Relaxed structures: V4ZnAlN2

In V4ZnAlN2, every V atom was replaced by Ti, Nb or Ta. Each began in the structure of V4ZnAlN2, and the atoms and the lattice relaxed within its symmetry.

V4ZnAlN2 (P-6m2), relaxed in PBEsol (our DFT code):
{"group": "P-6m2", "cell": {"a": 2.85, "c": 12.925}, "sites": [["Al", "1b", 0, 0, 0.5], ["N", "2h", "1/3", "2/3", 0.2482], ["V", "2g", 0, 0, 0.1656], ["V", "2i", "2/3", "1/3", 0.3333], ["Zn", "1e", "2/3", "1/3", 0]]}

V4ZnAlN2 (P-6m2), relaxed in rVV10 (Quantum ESPRESSO):
{"group": "P-6m2", "cell": {"a": 2.889, "c": 13.143}, "sites": [["Al", "1b", 0, 0, 0.5], ["N", "2h", "1/3", "2/3", 0.2491], ["V", "2g", 0, 0, 0.1654], ["V", "2i", "2/3", "1/3", 0.3357], ["Zn", "1e", "2/3", "1/3", 0]]}

V4ZnAlN2 (P-6m2), relaxed in r2SCAN+D3(BJ)-ATM+SOC (our DFT code):
{"group": "P-6m2", "cell": {"a": 2.841, "c": 13.036}, "sites": [["Al", "1b", 0, 0, 0.5], ["N", "2h", "1/3", "2/3", 0.2484], ["V", "2g", 0, 0, 0.1645], ["V", "2i", "2/3", "1/3", 0.3349], ["Zn", "1e", "2/3", "1/3", 0]]}

V4ZnAlN2 (P-6m2), relaxed in HSE06 (our DFT code):
{"group": "P-6m2", "cell": {"a": 2.847, "c": 12.949}, "sites": [["Al", "1b", 0, 0, 0.5], ["N", "2h", "1/3", "2/3", 0.2494], ["V", "2g", 0, 0, 0.1678], ["V", "2i", "2/3", "1/3", 0.3341], ["Zn", "1e", "2/3", "1/3", 0]]}

V4ZnAlN2 (P-6m2), relaxed in HSEsol (our DFT code):
{"group": "P-6m2", "cell": {"a": 2.827, "c": 12.847}, "sites": [["Al", "1b", 0, 0, 0.5], ["N", "2h", "1/3", "2/3", 0.2489], ["V", "2g", 0, 0, 0.1669], ["V", "2i", "2/3", "1/3", 0.3337], ["Zn", "1e", "2/3", "1/3", 0]]}

V4ZnAlN2 (P-6m2), relaxed in LDA (SIESTA):
{"group": "P-6m2", "cell": {"a": 2.828, "c": 12.861}, "sites": [["Al", "1b", 0, 0, 0.5], ["N", "2h", "1/3", "2/3", 0.2479], ["V", "2g", 0, 0, 0.1645], ["V", "2i", "2/3", "1/3", 0.3337], ["Zn", "1e", "2/3", "1/3", 0]]}

Ti4ZnAlN2 (P-6m2), relaxed in PBEsol (our DFT code):
{"group": "P-6m2", "cell": {"a": 2.973, "c": 13.375}, "sites": [["Al", "1b", 0, 0, 0.5], ["N", "2h", "1/3", "2/3", 0.2473], ["Ti", "2g", 0, 0, 0.1637], ["Ti", "2i", "2/3", "1/3", 0.3334], ["Zn", "1e", "2/3", "1/3", 0]]}

Ti4ZnAlN2 (P-6m2), relaxed in rVV10 (Quantum ESPRESSO):
{"group": "P-6m2", "cell": {"a": 3.017, "c": 13.537}, "sites": [["Al", "1b", 0, 0, 0.5], ["N", "2h", "1/3", "2/3", 0.2479], ["Ti", "2g", 0, 0, 0.1637], ["Ti", "2i", "2/3", "1/3", 0.3353], ["Zn", "1e", "2/3", "1/3", 0]]}

Ti4ZnAlN2 (P-6m2), relaxed in TM (VASP):
{"group": "P-6m2", "cell": {"a": 2.983, "c": 13.448}, "sites": [["Al", "1b", 0, 0, 0.5], ["N", "2h", "1/3", "2/3", 0.2472], ["Ti", "2g", 0, 0, 0.1625], ["Ti", "2i", "2/3", "1/3", 0.3346], ["Zn", "1e", "2/3", "1/3", 0]]}

Ti4ZnAlN2 (P-6m2), relaxed in r2SCAN+D3(BJ)-ATM+SOC (our DFT code):
{"group": "P-6m2", "cell": {"a": 2.978, "c": 13.418}, "sites": [["Al", "1b", 0, 0, 0.5], ["N", "2h", "1/3", "2/3", 0.2471], ["Ti", "2g", 0, 0, 0.1631], ["Ti", "2i", "2/3", "1/3", 0.3344], ["Zn", "1e", "2/3", "1/3", 0]]}

Ti4ZnAlN2 (P-6m2), relaxed in HSE06 (our DFT code):
{"group": "P-6m2", "cell": {"a": 2.978, "c": 13.458}, "sites": [["Al", "1b", 0, 0, 0.5], ["N", "2h", "1/3", "2/3", 0.2483], ["Ti", "2g", 0, 0, 0.1659], ["Ti", "2i", "2/3", "1/3", 0.335], ["Zn", "1e", "2/3", "1/3", 0]]}

Ti4ZnAlN2 (P-6m2), relaxed in HSEsol (our DFT code):
{"group": "P-6m2", "cell": {"a": 2.957, "c": 13.352}, "sites": [["Al", "1b", 0, 0, 0.5], ["N", "2h", "1/3", "2/3", 0.2478], ["Ti", "2g", 0, 0, 0.1651], ["Ti", "2i", "2/3", "1/3", 0.3344], ["Zn", "1e", "2/3", "1/3", 0]]}

Ti4ZnAlN2 (P-6m2), relaxed in LDA (SIESTA):
{"group": "P-6m2", "cell": {"a": 2.951, "c": 13.296}, "sites": [["Al", "1b", 0, 0, 0.5], ["N", "2h", "1/3", "2/3", 0.2469], ["Ti", "2g", 0, 0, 0.1628], ["Ti", "2i", "2/3", "1/3", 0.3334], ["Zn", "1e", "2/3", "1/3", 0]]}

Nb4ZnAlN2 (P-6m2), relaxed in PBEsol (our DFT code):
{"group": "P-6m2", "cell": {"a": 3.066, "c": 13.683}, "sites": [["Al", "1b", 0, 0, 0.5], ["N", "2h", "1/3", "2/3", 0.2476], ["Nb", "2g", 0, 0, 0.1602], ["Nb", "2i", "2/3", "1/3", 0.3372], ["Zn", "1e", "2/3", "1/3", 0]]}

Nb4ZnAlN2 (P-6m2), relaxed in r2SCAN+D3(BJ)-ATM+SOC (our DFT code):
{"group": "P-6m2", "cell": {"a": 2.993, "c": 14.296}, "sites": [["Al", "1b", 0, 0, 0.5], ["N", "2h", "1/3", "2/3", 0.2493], ["Nb", "2g", 0, 0, 0.1564], ["Nb", "2i", "2/3", "1/3", 0.343], ["Zn", "1e", "2/3", "1/3", 0]]}

Nb4ZnAlN2 (P-6m2), relaxed in HSE06 (our DFT code):
{"group": "P-6m2", "cell": {"a": 3.066, "c": 13.793}, "sites": [["Al", "1b", 0, 0, 0.5], ["N", "2h", "1/3", "2/3", 0.2489], ["Nb", "2g", 0, 0, 0.1623], ["Nb", "2i", "2/3", "1/3", 0.338], ["Zn", "1e", "2/3", "1/3", 0]]}

Nb4ZnAlN2 (P-6m2), relaxed in HSEsol (our DFT code):
{"group": "P-6m2", "cell": {"a": 3.05, "c": 13.689}, "sites": [["Al", "1b", 0, 0, 0.5], ["N", "2h", "1/3", "2/3", 0.2483], ["Nb", "2g", 0, 0, 0.1614], ["Nb", "2i", "2/3", "1/3", 0.3374], ["Zn", "1e", "2/3", "1/3", 0]]}

Ta4ZnAlN2 (P-6m2), relaxed in PBEsol (our DFT code):
{"group": "P-6m2", "cell": {"a": 2.959, "c": 14.301}, "sites": [["Al", "1b", 0, 0, 0.5], ["N", "2h", "1/3", "2/3", 0.2494], ["Ta", "2g", 0, 0, 0.1552], ["Ta", "2i", "2/3", "1/3", 0.3437], ["Zn", "1e", "2/3", "1/3", 0]]}

Ta4ZnAlN2 (P-6m2), relaxed in r2SCAN+D3(BJ)-ATM+SOC (our DFT code):
{"group": "P-6m2", "cell": {"a": 2.951, "c": 14.432}, "sites": [["Al", "1b", 0, 0, 0.5], ["N", "2h", "1/3", "2/3", 0.2504], ["Ta", "2g", 0, 0, 0.1548], ["Ta", "2i", "2/3", "1/3", 0.3451], ["Zn", "1e", "2/3", "1/3", 0]]}

Ta4ZnAlN2 (P-6m2), relaxed in HSE06 (our DFT code):
{"group": "P-6m2", "cell": {"a": 2.958, "c": 14.465}, "sites": [["Al", "1b", 0, 0, 0.5], ["N", "2h", "1/3", "2/3", 0.2513], ["Ta", "2g", 0, 0, 0.1566], ["Ta", "2i", "2/3", "1/3", 0.345], ["Zn", "1e", "2/3", "1/3", 0]]}

Ta4ZnAlN2 (P-6m2), relaxed in HSEsol (our DFT code):
{"group": "P-6m2", "cell": {"a": 2.943, "c": 14.348}, "sites": [["Al", "1b", 0, 0, 0.5], ["N", "2h", "1/3", "2/3", 0.2506], ["Ta", "2g", 0, 0, 0.1559], ["Ta", "2i", "2/3", "1/3", 0.3445], ["Zn", "1e", "2/3", "1/3", 0]]}

Ta4ZnAlN2 (P-6m2), held on the lattice of V4ZnAlN2, relaxed in r2SCAN (our DFT code):
{"group": "P-6m2", "cell": {"a": 2.851, "c": 13.07}, "sites": [["Al", "1b", 0, 0, 0.5], ["N", "2h", "1/3", "2/3", 0.249], ["Ta", "2g", 0, 0, 0.1501], ["Ta", "2i", "2/3", "1/3", 0.3475], ["Zn", "1e", "2/3", "1/3", 0]]}

Ta4ZnAlN2 (P-6m2), held on the lattice of V4ZnAlN2, relaxed in PBEsol (our DFT code):
{"group": "P-6m2", "cell": {"a": 2.85, "c": 12.925}, "sites": [["Al", "1b", 0, 0, 0.5], ["N", "2h", "1/3", "2/3", 0.2484], ["Ta", "2g", 0, 0, 0.1507], ["Ta", "2i", "2/3", "1/3", 0.3464], ["Zn", "1e", "2/3", "1/3", 0]]}

Ta4ZnAlN2 (P-6m2), held on the lattice of V4ZnAlN2, relaxed in r2SCAN+D3(BJ)-ATM+SOC (our DFT code):
{"group": "P-6m2", "cell": {"a": 2.841, "c": 13.034}, "sites": [["Al", "1b", 0, 0, 0.5], ["N", "2h", "1/3", "2/3", 0.2491], ["Ta", "2g", 0, 0, 0.1499], ["Ta", "2i", "2/3", "1/3", 0.3478], ["Zn", "1e", "2/3", "1/3", 0]]}

Ta4ZnAlN2 (P-6m2), held on the lattice of V4ZnAlN2, relaxed in HSE06 (our DFT code):
{"group": "P-6m2", "cell": {"a": 2.847, "c": 12.95}, "sites": [["Al", "1b", 0, 0, 0.5], ["N", "2h", "1/3", "2/3", 0.2494], ["Ta", "2g", 0, 0, 0.1508], ["Ta", "2i", "2/3", "1/3", 0.3476], ["Zn", "1e", "2/3", "1/3", 0]]}

Ta4ZnAlN2 (P-6m2), held on the lattice of V4ZnAlN2, relaxed in HSEsol (our DFT code):
{"group": "P-6m2", "cell": {"a": 2.827, "c": 12.851}, "sites": [["Al", "1b", 0, 0, 0.5], ["N", "2h", "1/3", "2/3", 0.2491], ["Ta", "2g", 0, 0, 0.1504], ["Ta", "2i", "2/3", "1/3", 0.3474], ["Zn", "1e", "2/3", "1/3", 0]]}
